Relaxed structures: Ta4MoCr

Films of Ta4MoCr with (110) faces were cut to different thicknesses. Each has the bulk's composition, and bare surfaces. The in-plane lattice was held at the bulk's, and all atoms relaxed.

The (110) surface of Ta4MoCr (P4/mmm), 4.5 Å film, relaxed in r2SCAN:
12
Lattice="9.7557 0 0 0 4.5009 0 0 0 15.236" pbc="T T F"
Mo 0 2.25 6.542
Ta 1.535 0 6.575
Cr 4.878 0 6.649
Ta 8.221 0 6.575
Ta 3.418 2.25 6.632
Ta 6.338 2.25 6.632
Ta 3.418 0 8.604
Ta 6.338 0 8.604
Cr 4.878 2.25 8.587
Mo 0 0 8.694
Ta 1.535 2.25 8.661
Ta 8.221 2.25 8.661

The (110) surface of Ta4MoCr (P4/mmm), 4.5 Å film, relaxed in PBEsol:
12
Lattice="9.6826 0 0 0 4.472 0 0 0 15.236" pbc="T T F"
Ta 1.552 0 6.562
Ta 8.131 0 6.562
Mo 0 2.236 6.579
Ta 3.368 2.236 6.616
Ta 6.315 2.236 6.616
Cr 4.841 0 6.688
Cr 4.841 2.236 8.548
Ta 3.368 0 8.62
Ta 6.315 0 8.62
Mo 0 0 8.657
Ta 1.552 2.236 8.674
Ta 8.131 2.236 8.674

The (110) surface of Ta4MoCr (P4/mmm), 4.5 Å film, relaxed in r2SCAN+rVV10:
12
Lattice="9.7276 0 0 0 4.4888 0 0 0 15.236" pbc="T T F"
Mo 0 2.244 6.544
Ta 1.537 0 6.57
Ta 8.191 0 6.57
Ta 3.403 2.244 6.624
Ta 6.324 2.244 6.624
Cr 4.864 0 6.651
Ta 3.403 0 8.612
Ta 6.324 0 8.612
Cr 4.864 2.244 8.585
Mo 0 0 8.692
Ta 1.537 2.244 8.666
Ta 8.191 2.244 8.666

The (110) surface of Ta4MoCr (P4/mmm), 6.7 Å film, relaxed in r2SCAN:
18
Lattice="9.7557 0 0 0 4.5009 0 0 0 17.472" pbc="T T F"
Ta 1.564 0 6.527
Ta 8.192 0 6.527
Mo 0 2.25 6.488
Cr 4.878 0 6.642
Ta 3.424 2.25 6.571
Ta 6.332 2.25 6.571
Mo 0 0 8.736
Ta 3.359 0 8.736
Ta 6.397 0 8.736
Ta 1.579 2.25 8.736
Cr 4.878 2.25 8.736
Ta 8.177 2.25 8.736
Cr 4.878 0 10.83
Ta 1.564 0 10.945
Ta 8.192 0 10.945
Ta 3.424 2.25 10.901
Ta 6.332 2.25 10.901
Mo 0 2.25 10.984

The (110) surface of Ta4MoCr (P4/mmm), 6.7 Å film, relaxed in PBEsol:
18
Lattice="9.6826 0 0 0 4.472 0 0 0 17.472" pbc="T T F"
Ta 1.57 0 6.531
Ta 8.113 0 6.531
Mo 0 2.236 6.515
Ta 3.383 2.236 6.571
Ta 6.3 2.236 6.571
Cr 4.841 0 6.673
Mo 0 0 8.736
Ta 3.327 0 8.736
Ta 6.356 0 8.736
Ta 1.573 2.236 8.736
Cr 4.841 2.236 8.736
Ta 8.11 2.236 8.736
Cr 4.841 0 10.799
Ta 1.57 0 10.941
Ta 8.113 0 10.941
Ta 3.383 2.236 10.901
Ta 6.3 2.236 10.901
Mo 0 2.236 10.957

The (110) surface of Ta4MoCr (P4/mmm), 6.7 Å film, relaxed in r2SCAN+rVV10:
18
Lattice="9.7276 0 0 0 4.4888 0 0 0 17.472" pbc="T T F"
Ta 1.563 0 6.528
Ta 8.165 0 6.528
Mo 0 2.244 6.49
Cr 4.864 0 6.644
Ta 3.41 2.244 6.57
Ta 6.317 2.244 6.57
Mo 0 0 8.736
Ta 3.349 0 8.736
Ta 6.379 0 8.736
Ta 1.576 2.244 8.736
Cr 4.864 2.244 8.736
Ta 8.151 2.244 8.736
Cr 4.864 0 10.828
Ta 1.563 0 10.944
Ta 8.165 0 10.944
Ta 3.41 2.244 10.902
Ta 6.317 2.244 10.902
Mo 0 2.244 10.982

The (110) surface of Ta4MoCr (P4/mmm), 8.9 Å film, relaxed in r2SCAN:
24
Lattice="9.7557 0 0 0 4.5009 0 0 0 19.708" pbc="T T F"
Ta 1.555 0 6.547
Ta 8.201 0 6.547
Mo 0 2.25 6.483
Ta 3.42 2.25 6.619
Ta 6.336 2.25 6.619
Cr 4.878 0 6.679
Mo 0 0 8.709
Ta 3.365 0 8.731
Ta 6.39 0 8.731
Ta 1.581 2.25 8.709
Cr 4.878 2.25 8.729
Ta 8.175 2.25 8.709
Ta 1.581 0 10.999
Cr 4.878 0 10.979
Ta 8.175 0 10.999
Mo 0 2.25 10.999
Ta 3.365 2.25 10.977
Ta 6.39 2.25 10.977
Cr 4.878 2.25 13.029
Ta 3.42 0 13.089
Ta 6.336 0 13.089
Mo 0 0 13.225
Ta 1.555 2.25 13.161
Ta 8.201 2.25 13.161

The (110) surface of Ta4MoCr (P4/mmm), 8.9 Å film, relaxed in PBEsol:
24
Lattice="9.6826 0 0 0 4.472 0 0 0 19.708" pbc="T T F"
Mo 0 2.236 6.515
Ta 1.556 0 6.565
Ta 8.126 0 6.565
Ta 3.382 2.236 6.628
Ta 6.3 2.236 6.628
Cr 4.841 0 6.72
Mo 0 0 8.716
Ta 3.334 0 8.742
Ta 6.349 0 8.742
Ta 1.575 2.236 8.718
Cr 4.841 2.236 8.733
Ta 8.108 2.236 8.718
Ta 1.575 0 10.99
Cr 4.841 0 10.975
Ta 8.108 0 10.99
Mo 0 2.236 10.992
Ta 3.334 2.236 10.966
Ta 6.349 2.236 10.966
Cr 4.841 2.236 12.988
Ta 3.382 0 13.08
Ta 6.3 0 13.08
Ta 1.556 2.236 13.143
Ta 8.126 2.236 13.143
Mo 0 0 13.193

The (110) surface of Ta4MoCr (P4/mmm), 8.9 Å film, relaxed in r2SCAN+rVV10:
24
Lattice="9.7276 0 0 0 4.4888 0 0 0 19.708" pbc="T T F"
Ta 1.554 0 6.549
Ta 8.174 0 6.549
Mo 0 2.244 6.485
Ta 3.407 2.244 6.619
Ta 6.32 2.244 6.619
Cr 4.864 0 6.682
Mo 0 0 8.712
Ta 3.356 0 8.735
Ta 6.372 0 8.735
Ta 1.577 2.244 8.713
Cr 4.864 2.244 8.732
Ta 8.15 2.244 8.713
Ta 1.577 0 10.995
Cr 4.864 0 10.976
Ta 8.15 0 10.995
Mo 0 2.244 10.996
Ta 3.356 2.244 10.973
Ta 6.372 2.244 10.973
Cr 4.864 2.244 13.026
Ta 3.407 0 13.089
Ta 6.32 0 13.089
Mo 0 0 13.223
Ta 1.554 2.244 13.159
Ta 8.174 2.244 13.159

The (110) surface of Ta4MoCr (P4/mmm), 11.2 Å film, relaxed in r2SCAN:
30
Lattice="9.7557 0 0 0 4.5009 0 0 0 21.944" pbc="T T F"
Ta 1.546 0 6.525
Ta 8.209 0 6.525
Mo 0 2.25 6.461
Ta 3.425 2.25 6.608
Ta 6.33 2.25 6.608
Cr 4.878 0 6.657
Mo 0 0 8.687
Ta 3.373 0 8.737
Ta 6.383 0 8.737
Ta 1.579 2.25 8.71
Cr 4.878 2.25 8.726
Ta 8.177 2.25 8.71
Ta 1.575 0 10.972
Cr 4.878 0 10.972
Ta 8.18 0 10.972
Mo 0 2.25 10.972
Ta 3.386 2.25 10.972
Ta 6.37 2.25 10.972
Ta 3.373 0 13.207
Ta 6.383 0 13.207
Ta 1.579 2.25 13.234
Cr 4.878 2.25 13.218
Ta 8.177 2.25 13.234
Mo 0 0 13.257
Cr 4.878 0 15.287
Ta 3.425 2.25 15.336
Ta 6.33 2.25 15.336
Ta 1.546 0 15.419
Ta 8.209 0 15.419
Mo 0 2.25 15.483

The (110) surface of Ta4MoCr (P4/mmm), 11.2 Å film, relaxed in PBEsol:
30
Lattice="9.6826 0 0 0 4.472 0 0 0 21.944" pbc="T T F"
Mo 0 2.236 6.504
Ta 1.551 0 6.55
Ta 8.132 0 6.55
Ta 3.388 2.236 6.614
Ta 6.294 2.236 6.614
Cr 4.841 0 6.717
Mo 0 0 8.704
Ta 1.579 2.236 8.727
Cr 4.841 2.236 8.74
Ta 8.104 2.236 8.727
Ta 3.336 0 8.758
Ta 6.347 0 8.758
Ta 1.569 0 10.972
Cr 4.841 0 10.972
Ta 8.114 0 10.972
Mo 0 2.236 10.972
Ta 3.358 2.236 10.972
Ta 6.325 2.236 10.972
Mo 0 0 13.24
Ta 3.336 0 13.186
Ta 6.347 0 13.186
Ta 1.579 2.236 13.217
Cr 4.841 2.236 13.204
Ta 8.104 2.236 13.217
Cr 4.841 0 15.227
Ta 3.388 2.236 15.33
Ta 6.294 2.236 15.33
Ta 1.551 0 15.394
Ta 8.132 0 15.394
Mo 0 2.236 15.44

The (110) surface of Ta4MoCr (P4/mmm), 11.2 Å film, relaxed in r2SCAN+rVV10:
30
Lattice="9.7276 0 0 0 4.4888 0 0 0 21.944" pbc="T T F"
Ta 1.547 0 6.53
Ta 8.181 0 6.53
Mo 0 2.244 6.466
Ta 3.412 2.244 6.61
Ta 6.316 2.244 6.61
Cr 4.864 0 6.665
Mo 0 0 8.692
Ta 3.362 0 8.744
Ta 6.366 0 8.744
Ta 1.577 2.244 8.716
Cr 4.864 2.244 8.732
Ta 8.151 2.244 8.716
Ta 1.572 0 10.972
Cr 4.864 0 10.972
Ta 8.156 0 10.972
Mo 0 2.244 10.972
Ta 3.375 2.244 10.972
Ta 6.352 2.244 10.972
Ta 3.362 0 13.2
Ta 6.366 0 13.2
Ta 1.577 2.244 13.228
Cr 4.864 2.244 13.212
Ta 8.151 2.244 13.228
Mo 0 0 13.252
Cr 4.864 0 15.279
Ta 3.412 2.244 15.334
Ta 6.316 2.244 15.334
Ta 1.547 0 15.414
Ta 8.181 0 15.414
Mo 0 2.244 15.478
